Relaxed structures: Sc2TeSe

One point defect at a time was put into Sc2TeSe: Sc vacancy; Te vacancy; He interstitial. The perfect cell has 36 atoms. Its lattice was held, and the atoms relaxed.

A neutral Sc vacancy in Sc2TeSe (P-6m2), 36-atom cell, relaxed in r2SCAN:
{"group": "R3m", "cell": {"a": 11.867, "c": 20.448}, "sites": [["Sc", "3a", 0, 0, 0.2369], ["Sc", "3a", 0, 0, 0.422], ["Sc", "3a", 0, 0, 0.5776], ["Sc", "3a", 0, 0, 0.7568], ["Sc", "3a", 0, 0, 0.9115], ["Sc", "18c", 0.0007, 0.338, 0.2451], ["Sc", "18c", 0.0024, 0.3343, 0.0888], ["Se", "9b", 0.1037, 0.5519, 0.8347], ["Se", "9b", 0.1105, 0.5553, 0.4998], ["Se", "9b", 0.1106, 0.2211, 0.4996], ["Te", "9b", 0.2176, 0.1088, 0.0014], ["Te", "9b", 0.2193, 0.1097, 0.3313], ["Te", "9b", 0.2215, 0.1107, 0.6676]]}

A neutral Sc vacancy in Sc2TeSe (P-6m2), 36-atom cell, relaxed in PBEsol:
{"group": "R3m", "cell": {"a": 11.589, "c": 20.549}, "sites": [["Sc", "3a", 0, 0, 0.2376], ["Sc", "3a", 0, 0, 0.4222], ["Sc", "3a", 0, 0, 0.5778], ["Sc", "3a", 0, 0, 0.756], ["Sc", "3a", 0, 0, 0.9116], ["Sc", "18c", 0, 0.3308, 0.4221], ["Sc", "18c", 0.0038, 0.3334, 0.5784], ["Se", "9b", 0.1048, 0.5524, 0.8338], ["Se", "9b", 0.1105, 0.2209, 0.5003], ["Se", "9b", 0.111, 0.5555, 0.4996], ["Te", "9b", 0.2166, 0.1083, 0.0021], ["Te", "9b", 0.2189, 0.1094, 0.3315], ["Te", "9b", 0.2219, 0.111, 0.667]]}

A neutral Te vacancy in Sc2TeSe (P-6m2), 36-atom cell, relaxed in r2SCAN:
{"group": "R3m", "cell": {"a": 11.867, "c": 20.448}, "sites": [["Sc", "9b", 0.1025, 0.2049, 0.9781], ["Sc", "9b", 0.1032, 0.2064, 0.8011], ["Sc", "9b", 0.1082, 0.5541, 0.9767], ["Sc", "9b", 0.1082, 0.5541, 0.8013], ["Sc", "9b", 0.1105, 0.5552, 0.3112], ["Sc", "9b", 0.1108, 0.5554, 0.1317], ["Se", "9b", 0.2204, 0.4408, 0.7254], ["Se", "9b", 0.2208, 0.4416, 0.0537], ["Se", "9b", 0.2214, 0.1107, 0.721], ["Te", "3a", 0, 0, 0.2222], ["Te", "3a", 0, 0, 0.5547], ["Te", "18c", 0.0058, 0.3389, 0.5556]]}

A neutral Te vacancy in Sc2TeSe (P-6m2), 36-atom cell, relaxed in PBEsol:
{"group": "R3m", "cell": {"a": 11.589, "c": 20.549}, "sites": [["Sc", "9b", 0.1066, 0.2132, 0.9778], ["Sc", "9b", 0.1076, 0.5538, 0.9772], ["Sc", "9b", 0.1077, 0.2154, 0.8007], ["Sc", "9b", 0.1099, 0.555, 0.8009], ["Sc", "9b", 0.1108, 0.2216, 0.6447], ["Sc", "9b", 0.1109, 0.2219, 0.4652], ["Se", "9b", 0.2207, 0.1103, 0.7224], ["Se", "9b", 0.2208, 0.4417, 0.0539], ["Se", "9b", 0.2212, 0.4423, 0.7238], ["Te", "3a", 0, 0, 0.2229], ["Te", "3a", 0, 0, 0.5548], ["Te", "18c", 0.004, 0.3369, 0.5556]]}

A neutral He interstitial in Sc2TeSe (P-6m2), 36-atom cell, relaxed in r2SCAN:
{"group": "R3m", "cell": {"a": 11.867, "c": 20.448}, "sites": [["He", "3a", 0, 0, 0.0252], ["Sc", "9b", 0.1029, 0.5515, 0.6461], ["Sc", "9b", 0.1088, 0.5544, 0.8012], ["Sc", "9b", 0.1095, 0.2191, 0.6463], ["Sc", "9b", 0.1102, 0.2204, 0.8022], ["Sc", "9b", 0.1109, 0.2217, 0.3126], ["Sc", "9b", 0.1111, 0.5555, 0.1347], ["Se", "9b", 0.2178, 0.4356, 0.7253], ["Se", "9b", 0.2205, 0.1103, 0.3907], ["Se", "9b", 0.2221, 0.4443, 0.3908], ["Te", "3a", 0, 0, 0.2225], ["Te", "3a", 0, 0, 0.5565], ["Te", "3a", 0, 0, 0.891], ["Te", "18c", 0.001, 0.3342, 0.2239]]}

A neutral He interstitial in Sc2TeSe (P-6m2), 36-atom cell, relaxed in PBEsol:
37
Lattice="5.7946 -3.3455 6.8496 0 -6.691 -6.8496 5.7946 3.3455 -6.8496" pbc="T T T"
Sc 5.795 -3.488 -11.898
He 5.795 -1.175 -11.05
Sc 5.794 -3.414 -8.711
Te 3.871 -4.525 -6.875
Te 7.718 -4.525 -6.875
Te 5.795 -1.176 -6.892
Sc 3.886 -6.765 -5.049
Sc 7.703 -6.765 -5.049
Sc 2.002 -3.365 -5.048
Sc 5.795 -3.397 -5.047
Sc 9.587 -3.365 -5.049
Sc 3.87 -0.065 -5.047
Sc 7.719 -0.065 -5.047
Se 2.002 -5.677 -3.421
Se 9.587 -5.677 -3.422
Se 5.795 -5.635 -3.448
Se 3.876 -2.283 -3.439
Se 7.713 -2.283 -3.439
Se 5.795 1.04 -3.439
Sc 1.939 -3.402 -1.862
Sc 5.795 -3.411 -1.852
Sc 9.651 -3.402 -1.862
Sc 3.859 -0.058 -1.852
Sc 7.73 -0.058 -1.852
Sc 3.877 -6.759 -1.843
Sc 7.713 -6.759 -1.843
Te 5.795 -7.866 -0.03
Te 3.862 -4.512 -0.026
Te 7.727 -4.512 -0.025
Te 1.939 -1.181 -0.026
Te 5.795 -1.175 -0.039
Te 9.65 -1.181 -0.025
Sc 5.795 -3.379 1.801
Se 5.794 -5.554 3.429
Se 3.862 -2.291 3.402
Se 7.727 -2.291 3.402
Sc 5.795 -3.39 5.007
